Relaxed structures: IrCo2NiAl4

In IrCo2NiAl4, every Ni atom was replaced by Cu, Ag or Pt. Each began in the structure of IrCo2NiAl4, and the atoms and the lattice relaxed within its symmetry.

IrCo2NiAl4 (R-3m), spin-polarized, relaxed in LDA (our DFT code):
{"group": "R-3m", "cell": {"a": 4.043, "c": 19.81}, "sites": [["Al", "6c", 0, 0, 0.1222], ["Al", "6c", 0, 0, 0.3727], ["Co", "6c", 0, 0, 0.2502], ["Ir", "3b", 0, 0, 0.5], ["Ni", "3a", 0, 0, 0]]}

IrCo2NiAl4 (R-3m), spin-polarized, relaxed in HSE06 (our DFT code):
{"group": "R-3m", "cell": {"a": 4.124, "c": 20.196}, "sites": [["Al", "6c", 0, 0, 0.1236], ["Al", "6c", 0, 0, 0.3734], ["Co", "6c", 0, 0, 0.2508], ["Ir", "3b", 0, 0, 0.5], ["Ni", "3a", 0, 0, 0]]}

IrCo2NiAl4 (R-3m), spin-polarized, relaxed in HISS (our DFT code):
{"group": "R-3m", "cell": {"a": 4.125, "c": 20.176}, "sites": [["Al", "6c", 0, 0, 0.1238], ["Al", "6c", 0, 0, 0.3734], ["Co", "6c", 0, 0, 0.2506], ["Ir", "3b", 0, 0, 0.5], ["Ni", "3a", 0, 0, 0]]}

IrCo2CuAl4 (R-3m), relaxed in LDA (our DFT code):
{"group": "R-3m", "cell": {"a": 4.069, "c": 19.952}, "sites": [["Al", "6c", 0, 0, 0.1237], ["Al", "6c", 0, 0, 0.3735], ["Co", "6c", 0, 0, 0.2492], ["Cu", "3a", 0, 0, 0], ["Ir", "3b", 0, 0, 0.5]]}

IrCo2CuAl4 (R-3m), relaxed in HSE06 (our DFT code) (doubtful: the cells may be in different spin or electronic states, so their differences needn't come from the stated change):
{"group": "R-3m", "cell": {"a": 4.104, "c": 20.131}, "sites": [["Al", "6c", 0, 0, 0.1243], ["Al", "6c", 0, 0, 0.3742], ["Co", "6c", 0, 0, 0.2483], ["Cu", "3a", 0, 0, 0], ["Ir", "3b", 0, 0, 0.5]]}

IrCo2CuAl4 (R-3m), relaxed in HISS (our DFT code) (doubtful: the cells may be in different spin or electronic states, so their differences needn't come from the stated change):
{"group": "R-3m", "cell": {"a": 4.084, "c": 20.039}, "sites": [["Al", "6c", 0, 0, 0.1243], ["Al", "6c", 0, 0, 0.3744], ["Co", "6c", 0, 0, 0.248], ["Cu", "3a", 0, 0, 0], ["Ir", "3b", 0, 0, 0.5]]}

IrCo2AgAl4 (R-3m), relaxed in PBEsol (VASP):
{"group": "R-3m", "cell": {"a": 4.177, "c": 20.605}, "sites": [["Ag", "3a", 0, 0, 0], ["Al", "6c", 0, 0, 0.1275], ["Al", "6c", 0, 0, 0.3779], ["Co", "6c", 0, 0, 0.2481], ["Ir", "3b", 0, 0, 0.5]]}

IrCo2AgAl4 (R-3m), relaxed in LDA (our DFT code):
{"group": "R-3m", "cell": {"a": 4.138, "c": 20.417}, "sites": [["Ag", "3a", 0, 0, 0], ["Al", "6c", 0, 0, 0.1274], ["Al", "6c", 0, 0, 0.3778], ["Co", "6c", 0, 0, 0.2481], ["Ir", "3b", 0, 0, 0.5]]}

IrCo2AgAl4 (R-3m), relaxed in HSE06 (our DFT code) (doubtful: the cells may be in different spin or electronic states, so their differences needn't come from the stated change):
{"group": "R-3m", "cell": {"a": 4.168, "c": 20.683}, "sites": [["Ag", "3a", 0, 0, 0], ["Al", "6c", 0, 0, 0.1278], ["Al", "6c", 0, 0, 0.3791], ["Co", "6c", 0, 0, 0.2465], ["Ir", "3b", 0, 0, 0.5]]}

IrCo2AgAl4 (R-3m), relaxed in HISS (our DFT code) (doubtful: the cells may be in different spin or electronic states, so their differences needn't come from the stated change):
{"group": "R-3m", "cell": {"a": 4.149, "c": 20.609}, "sites": [["Ag", "3a", 0, 0, 0], ["Al", "6c", 0, 0, 0.1278], ["Al", "6c", 0, 0, 0.3794], ["Co", "6c", 0, 0, 0.246], ["Ir", "3b", 0, 0, 0.5]]}

IrCo2PtAl4 (R-3m), spin-polarized, relaxed in PBEsol (VASP):
{"group": "R-3m", "cell": {"a": 4.156, "c": 20.375}, "sites": [["Al", "6c", 0, 0, 0.1263], ["Al", "6c", 0, 0, 0.3764], ["Co", "6c", 0, 0, 0.2501], ["Ir", "3b", 0, 0, 0.5], ["Pt", "3a", 0, 0, 0]]}

IrCo2PtAl4 (R-3m), spin-polarized, relaxed in LDA (our DFT code):
{"group": "R-3m", "cell": {"a": 4.118, "c": 20.186}, "sites": [["Al", "6c", 0, 0, 0.1263], ["Al", "6c", 0, 0, 0.3764], ["Co", "6c", 0, 0, 0.2501], ["Ir", "3b", 0, 0, 0.5], ["Pt", "3a", 0, 0, 0]]}

IrCo2PtAl4 (R-3m), spin-polarized, relaxed in HSE06 (our DFT code):
{"group": "R-3m", "cell": {"a": 4.204, "c": 20.597}, "sites": [["Al", "6c", 0, 0, 0.1268], ["Al", "6c", 0, 0, 0.3765], ["Co", "6c", 0, 0, 0.25], ["Ir", "3b", 0, 0, 0.5], ["Pt", "3a", 0, 0, 0]]}

IrCo2PtAl4 (R-3m), spin-polarized, relaxed in HISS (our DFT code) (doubtful):
{"group": "R-3m", "cell": {"a": 4.202, "c": 20.578}, "sites": [["Al", "6c", 0, 0, 0.127], ["Al", "6c", 0, 0, 0.3766], ["Co", "6c", 0, 0, 0.2499], ["Ir", "3b", 0, 0, 0.5], ["Pt", "3a", 0, 0, 0]]}

IrCo2AgAl4 (R-3m), held on the lattice of IrCo2NiAl4, relaxed in r2SCAN (our DFT code):
{"group": "R-3m", "cell": {"a": 4.099, "c": 20.093}, "sites": [["Ag", "3a", 0, 0, 0], ["Al", "6c", 0, 0, 0.1271], ["Al", "6c", 0, 0, 0.377], ["Co", "6c", 0, 0, 0.2483], ["Ir", "3b", 0, 0, 0.5]]}

IrCo2AgAl4 (R-3m), held on the lattice of IrCo2NiAl4, relaxed in PBEsol (VASP):
{"group": "R-3m", "cell": {"a": 4.084, "c": 20.009}, "sites": [["Ag", "3a", 0, 0, 0], ["Al", "6c", 0, 0, 0.1269], ["Al", "6c", 0, 0, 0.3768], ["Co", "6c", 0, 0, 0.2486], ["Ir", "3b", 0, 0, 0.5]]}

IrCo2AgAl4 (R-3m), held on the lattice of IrCo2NiAl4, relaxed in LDA (our DFT code):
{"group": "R-3m", "cell": {"a": 4.043, "c": 19.811}, "sites": [["Ag", "3a", 0, 0, 0], ["Al", "6c", 0, 0, 0.1268], ["Al", "6c", 0, 0, 0.3767], ["Co", "6c", 0, 0, 0.2486], ["Ir", "3b", 0, 0, 0.5]]}

IrCo2AgAl4 (R-3m), held on the lattice of IrCo2NiAl4, relaxed in HSE06 (our DFT code):
{"group": "R-3m", "cell": {"a": 4.124, "c": 20.197}, "sites": [["Ag", "3a", 0, 0, 0], ["Al", "6c", 0, 0, 0.1275], ["Al", "6c", 0, 0, 0.3778], ["Co", "6c", 0, 0, 0.2473], ["Ir", "3b", 0, 0, 0.5]]}

IrCo2AgAl4 (R-3m), held on the lattice of IrCo2NiAl4, relaxed in HISS (our DFT code):
{"group": "R-3m", "cell": {"a": 4.125, "c": 20.177}, "sites": [["Ag", "3a", 0, 0, 0], ["Al", "6c", 0, 0, 0.1277], ["Al", "6c", 0, 0, 0.3781], ["Co", "6c", 0, 0, 0.2469], ["Ir", "3b", 0, 0, 0.5]]}
